Computed properties of NbWTiRu (F-43m)

NbWTiRu was derived from NbWMoRu (F-43m; itself made from Nb2WRu by substitution) by replacing Mo by Ti.

Structure relaxed by PBEsol in the program VASP. Relaxed separately: the machine-learned potential MACE-MPA-0.

Computing times, on virtual CPUs of a shared server
Method | k-points | One run
PBEsol (VASP) | 11×11×11 | 31 s on 1 CPU
rSCAN (VASP) | 11×11×11 | 64 s on 1 CPU
MACE-MPA-0 | n/a | under 1 s on 1 CPU
One run is the wall time to compute the 4-atom cell from scratch, at fixed geometry with those k-points, plus any analysis of its bands, orbitals and charges, which differs between methods.

The plasma energy is the unscreened one, from the bands' slopes on the Fermi surface, which was sampled on a fine grid of its own, and not on the k-mesh. It is not the plasmon's energy, which is shifted by transitions between bands. Among metals that have been measured, Drude fits to optical data mostly come within 10% of such values for simple and noble metals. They are up to about 40% lower for transition metals and their compounds, and lower still for strongly correlated ones. Spin-orbit coupling can matter with W: in tests on metals with 5d elements, it lowered the plasma energy by 5% typically and 17% at most. The product ρλ of resistivity and mean free path follows from the Fermi surface alone, which was sampled on a fine grid of its own, and not on the k-mesh. It assumes one mean free path λ for all electrons, and gives neither ρ nor λ by itself. The smaller it is, the less resistivity a thin film's or wire's surfaces add. As a guide to real films it is rough: among metals that have been measured, fits to resistivity against thickness match it for some, and are larger for most, at times tenfold. Spin-orbit coupling can matter with W: in tests on W and Pt, it raised ρλ by 10 to 25%.

The crystal is cubic, F-43m (No. 216), with a = 6.262 Å. Its sites are Nb 4d (1/4, 1/4, 3/4); Ti 4c (1/4, 1/4, 1/4); Ru 4b (0, 0, 1/2); W 4a (0, 0, 0).

Method | Formation energy (eV/atom) | Volume per atom (Å³) | Drude plasma energy (mean over directions), in eV | Resistivity times mean free path, ρλ (mean over directions), in 10⁻¹⁶ Ω m²
PBEsol | −0.264 | 15.35 | 5.79 | 8.18
MACE-MPA-0 | −0.252 | 15.93 | n/a | n/a

It has no band gap in PBEsol, and the states at the Fermi level are mainly W d and Ru d.

At 0 K, PBEsol finds no imaginary vibration at the zone centre.